Relaxed structures: Ba2Cu6P3

Films of Ba2Cu6P3 with (10-10) faces were cut to different thicknesses. Each has the bulk's composition, and bare surfaces. Indices refer to the conventional cell of the ordered crystal (P-62m). The in-plane lattice was held at the bulk's, and all atoms relaxed.

Ba2Cu6P3 (P-62m), relaxed in PBEsol:
{"group": "P-62m", "cell": {"a": 7.7, "c": 4.08}, "sites": [["Ba", "2c", "1/3", "2/3", 0], ["Cu", "3f", 0, 0.8091, 0], ["Cu", "3g", 0, 0.2082, 0.5], ["P", "3g", 0, 0.6639, 0.5]]}

The (10-10) surface of Ba2Cu6P3 (P-62m), 6.7 Å film, relaxed in r2SCAN:
11
Lattice="7.8494 0 0 0 4.1251 0 0 0 17.4827" pbc="T T F"
P 2.57 2.063 6.512
Ba 0.115 0 6.622
Cu 3.226 0 7.345
Cu 4.639 2.063 7.467
Cu 5.406 0 8.741
Cu 2.259 2.063 8.741
P 6.558 2.063 8.741
Cu 4.639 2.063 10.016
Cu 3.226 0 10.138
Ba 0.115 0 10.86
P 2.57 2.063 10.971

The (10-10) surface of Ba2Cu6P3 (P-62m), 6.7 Å film, relaxed in PBEsol:
11
Lattice="7.6995 0 0 0 4.08 0 0 0 17.4827" pbc="T T F"
P 2.527 2.04 6.527
Ba 0.093 0 6.615
Cu 3.135 0 7.424
Cu 4.584 2.04 7.472
Cu 5.356 0 8.741
Cu 2.104 2.04 8.741
P 6.512 2.04 8.741
Cu 4.584 2.04 10.011
Cu 3.135 0 10.059
Ba 0.093 0 10.868
P 2.527 2.04 10.956

The (10-10) surface of Ba2Cu6P3 (P-62m), 13.3 Å film, relaxed in r2SCAN:
22
Lattice="7.8494 0 0 0 4.1251 0 0 0 24.1507" pbc="T T F"
P 2.572 2.063 6.458
Ba 0.117 0 6.626
Cu 3.227 0 7.251
Cu 4.627 2.063 7.444
Cu 5.423 0 8.714
Cu 2.284 2.063 8.69
P 6.545 2.063 8.664
Cu 3.179 0 9.898
Cu 4.716 2.063 10.048
P 2.63 2.063 10.925
Ba 0.003 0 11.009
Ba 3.927 0 13.142
P 6.555 2.063 13.226
Cu 0.791 2.063 14.103
Cu 7.103 0 14.252
Cu 1.499 0 15.437
P 2.62 2.063 15.487
Cu 6.209 2.063 15.461
Cu 0.702 2.063 16.707
Cu 7.152 0 16.899
Ba 4.041 0 17.525
P 6.496 2.063 17.693

The (10-10) surface of Ba2Cu6P3 (P-62m), 13.3 Å film, relaxed in PBEsol:
22
Lattice="7.6995 0 0 0 4.08 0 0 0 24.1507" pbc="T T F"
P 2.491 2.04 6.562
Ba 0.066 0 6.704
Cu 3.153 0 7.334
Cu 4.478 2.04 7.705
Cu 5.379 0 8.829
Cu 2.062 2.04 8.774
P 6.496 2.04 8.78
Cu 3.134 0 9.914
Cu 4.749 2.04 10.277
P 2.595 2.04 10.962
Ba 0.044 0 11.055
Ba 3.894 0 13.096
P 6.444 2.04 13.188
Cu 0.899 2.04 13.874
Cu 6.984 0 14.237
Cu 1.529 0 15.322
P 2.646 2.04 15.37
Cu 5.912 2.04 15.377
Cu 0.628 2.04 16.446
Cu 7.003 0 16.817
Ba 3.916 0 17.447
P 6.341 2.04 17.588

The (10-10) surface of Ba2Cu6P3 (P-62m), 20.0 Å film, relaxed in r2SCAN (doubtful: the cells may differ in a second way, such as a distortion that only some of them made, so their differences needn't come from the stated change):
33
Lattice="7.8494 0 0 0 4.1251 0 0 0 30.8187" pbc="T T F"
P 2.724 2.063 6.632
Ba 0.247 0 6.869
Cu 3.424 0 7.347
Cu 4.654 2.063 7.947
Cu 2.297 2.063 8.826
Cu 5.613 0 8.95
P 6.682 2.063 8.972
Cu 3.361 0 9.966
Cu 5.119 2.063 10.727
P 2.818 2.063 10.981
Ba 0.206 0 11.146
P 6.227 2.063 13.073
Ba 3.676 0 13.286
Cu 6.749 0 14.136
Cu 0.418 2.063 14.055
Cu 1.112 0 15.409
P 2.219 2.063 15.409
Cu 5.982 2.063 15.409
Cu 6.749 0 16.683
Cu 0.418 2.063 16.764
Ba 3.676 0 17.533
P 6.227 2.063 17.746
Ba 0.206 0 19.673
P 2.818 2.063 19.837
Cu 5.119 2.063 20.092
Cu 3.361 0 20.853
P 6.682 2.063 21.847
Cu 5.613 0 21.869
Cu 2.297 2.063 21.993
Cu 4.654 2.063 22.871
Cu 3.424 0 23.471
Ba 0.247 0 23.949
P 2.724 2.063 24.187

The (10-10) surface of Ba2Cu6P3 (P-62m), 20.0 Å film, relaxed in PBEsol (doubtful: the cells may differ in a second way, such as a distortion that only some of them made, so their differences needn't come from the stated change):
33
Lattice="7.6995 0 0 0 4.08 0 0 0 30.8187" pbc="T T F"
P 2.666 2.04 6.794
Ba 0.23 0 6.929
Cu 3.387 0 7.448
Cu 4.443 2.04 8.349
Cu 1.984 2.04 8.942
Cu 5.615 0 9.08
P 6.674 2.04 9.071
Cu 3.326 0 9.996
Cu 5.11 2.04 10.869
P 2.792 2.04 11.018
Ba 0.252 0 11.255
P 6.093 2.04 13.094
Ba 3.591 0 13.294
Cu 0.43 2.04 14.059
Cu 6.604 0 14.154
Cu 1.112 0 15.409
P 2.23 2.04 15.409
Cu 5.756 2.04 15.409
Cu 6.604 0 16.665
Cu 0.43 2.04 16.76
Ba 3.591 0 17.525
P 6.093 2.04 17.724
Ba 0.252 0 19.564
P 2.792 2.04 19.801
Cu 5.11 2.04 19.949
Cu 3.326 0 20.823
Cu 5.615 0 21.739
P 6.674 2.04 21.748
Cu 1.984 2.04 21.877
Cu 4.443 2.04 22.469
Cu 3.387 0 23.37
Ba 0.23 0 23.89
P 2.666 2.04 24.025
